Relaxed structures: Cu2InAlO4

A uniaxial stress strained Cu2InAlO4 along [010]. Positive strain is tensile. Indices refer to the conventional cell of the ordered crystal (P2/m). On the hexagonal axes of the simpler crystal in which Al and In aren't told apart, [010] is of the type <11-20>. The atoms and the rest of the lattice relaxed, so that the only stress is the imposed one.

Cu2InAlO4 (P2/m), -0.75% uniaxial strain along [010], relaxed in PBEsol (VASP):
{"group": "P2/m", "cell": {"a": 5.42, "b": 3.037, "c": 5.977, "beta": 107.97}, "sites": [["Al", "1g", 0.5, 0, 0.5], ["Cu", "1a", 0, 0, 0], ["Cu", "1e", 0.5, 0.5, 0], ["In", "1f", 0, 0.5, 0.5], ["O", "2m", 0.1428, 0, 0.3202], ["O", "2n", 0.4192, 0.5, 0.6764]]}

Cu2InAlO4 (P2/m), +0.75% uniaxial strain along [010], relaxed in PBEsol (VASP):
{"group": "P2/m", "cell": {"a": 5.398, "b": 3.083, "c": 5.964, "beta": 108.03}, "sites": [["Al", "1g", 0.5, 0, 0.5], ["Cu", "1a", 0, 0, 0], ["Cu", "1e", 0.5, 0.5, 0], ["In", "1f", 0, 0.5, 0.5], ["O", "2m", 0.1419, 0, 0.3214], ["O", "2n", 0.42, 0.5, 0.6762]]}

Cu2InAlO4 (P2/m), +1.5% uniaxial strain along [010], relaxed in PBEsol (VASP):
{"group": "P2/m", "cell": {"a": 5.388, "b": 3.106, "c": 5.958, "beta": 108.06}, "sites": [["Al", "1g", 0.5, 0, 0.5], ["Cu", "1a", 0, 0, 0], ["Cu", "1e", 0.5, 0.5, 0], ["In", "1f", 0, 0.5, 0.5], ["O", "2m", 0.1415, 0, 0.322], ["O", "2n", 0.4203, 0.5, 0.6761]]}

Cu2InAlO4 (P2/m), +1.5% uniaxial strain along [010], other dimensions held, relaxed in PBEsol (VASP):
{"group": "P2/m", "cell": {"a": 5.409, "b": 3.106, "c": 5.97, "beta": 108.0}, "sites": [["Al", "1g", 0.5, 0, 0.5], ["Cu", "1a", 0, 0, 0], ["Cu", "1e", 0.5, 0.5, 0], ["In", "1f", 0, 0.5, 0.5], ["O", "2m", 0.1418, 0, 0.3219], ["O", "2n", 0.4198, 0.5, 0.676]]}
